Relaxed structures: MgSe

Superlattices of MgSe and MgS were built with (11-20) interfaces. Each has n planes of Se and then n of S, and n was varied. Each stands free: its atoms and lattice relaxed, so the two kinds of layer share one in-plane lattice. The two pure crystals are given unstrained, in the same structure.

MgSe (P63mc), relaxed in B1WC (VASP):
{"group": "P6_3mc", "cell": {"a": 4.203, "c": 6.76}, "sites": [["Mg", "2b", "1/3", "2/3", 0.9994], ["Se", "2b", "1/3", "2/3", 0.379]]}

Mg2SeS (Pmc21), 1 + 1 superlattice, relaxed in HSE06 (VASP):
{"group": "Pmc2_1", "cell": {"a": 4.123, "b": 7.14, "c": 6.618}, "sites": [["Mg", "2a", 0, 0.343, 0.9912], ["Mg", "2b", 0.5, 0.1756, 0.5106], ["S", "2a", 0, 0.3353, 0.6202], ["Se", "2b", 0.5, 0.1693, 0.1212]]}

Mg2SeS (Pmc21), 1 + 1 superlattice, relaxed in PBEsol (VASP):
{"group": "Pmc2_1", "cell": {"a": 4.123, "b": 7.138, "c": 6.595}, "sites": [["Mg", "2a", 0, 0.3432, 0.9913], ["Mg", "2b", 0.5, 0.1758, 0.5115], ["S", "2a", 0, 0.3352, 0.6196], ["Se", "2b", 0.5, 0.1693, 0.1209]]}

Mg2SeS (Pmc21), 1 + 1 superlattice, relaxed in r2SCAN (VASP):
{"group": "Pmc2_1", "cell": {"a": 4.119, "b": 7.131, "c": 6.622}, "sites": [["Mg", "2a", 0, 0.3429, 0.9911], ["Mg", "2b", 0.5, 0.1756, 0.5103], ["S", "2a", 0, 0.3353, 0.6204], ["Se", "2b", 0.5, 0.1693, 0.1215]]}

Mg2SeS (Pmc21), 1 + 1 superlattice, relaxed in B1WC (VASP):
{"group": "Pmc2_1", "cell": {"a": 4.107, "b": 7.113, "c": 6.575}, "sites": [["Mg", "2a", 0, 0.3432, 0.9913], ["Mg", "2b", 0.5, 0.1756, 0.5113], ["S", "2a", 0, 0.3352, 0.6197], ["Se", "2b", 0.5, 0.1693, 0.1209]]}

Mg2SeS (Pca21), 2 + 2 superlattice, relaxed in HSE06 (VASP):
{"group": "Pca2_1", "cell": {"a": 7.13, "b": 8.266, "c": 6.612}, "sites": [["Mg", "4a", 0.0755, 0.3659, 0.5101], ["Mg", "4a", 0.0909, 0.8845, 0.4922], ["S", "4a", 0.0855, 0.8813, 0.1197], ["Se", "4a", 0.0799, 0.3688, 0.1212]]}

Mg2SeS (Pca21), 2 + 2 superlattice, relaxed in PBEsol (VASP):
{"group": "Pca2_1", "cell": {"a": 7.125, "b": 8.267, "c": 6.585}, "sites": [["Mg", "4a", 0.0752, 0.3658, 0.5112], ["Mg", "4a", 0.0912, 0.8847, 0.4922], ["S", "4a", 0.0855, 0.8816, 0.1191], ["Se", "4a", 0.0796, 0.3685, 0.1207]]}

Mg2SeS (Pca21), 2 + 2 superlattice, relaxed in r2SCAN (VASP):
{"group": "Pca2_1", "cell": {"a": 7.119, "b": 8.256, "c": 6.614}, "sites": [["Mg", "4a", 0.0756, 0.366, 0.5099], ["Mg", "4a", 0.0909, 0.8844, 0.492], ["S", "4a", 0.0854, 0.8813, 0.1198], ["Se", "4a", 0.0798, 0.3688, 0.1215]]}

Mg2SeS (Pca21), 2 + 2 superlattice, relaxed in B1WC (VASP):
{"group": "Pca2_1", "cell": {"a": 7.101, "b": 8.232, "c": 6.565}, "sites": [["Mg", "4a", 0.0753, 0.3659, 0.511], ["Mg", "4a", 0.0911, 0.8846, 0.4922], ["S", "4a", 0.0855, 0.8815, 0.1192], ["Se", "4a", 0.0798, 0.3685, 0.1208]]}

MgS (P63mc), relaxed in B1WC (VASP):
{"group": "P6_3mc", "cell": {"a": 4.012, "c": 6.402}, "sites": [["Mg", "2b", "1/3", "2/3", 0.9983], ["S", "2b", "1/3", "2/3", 0.3801]]}
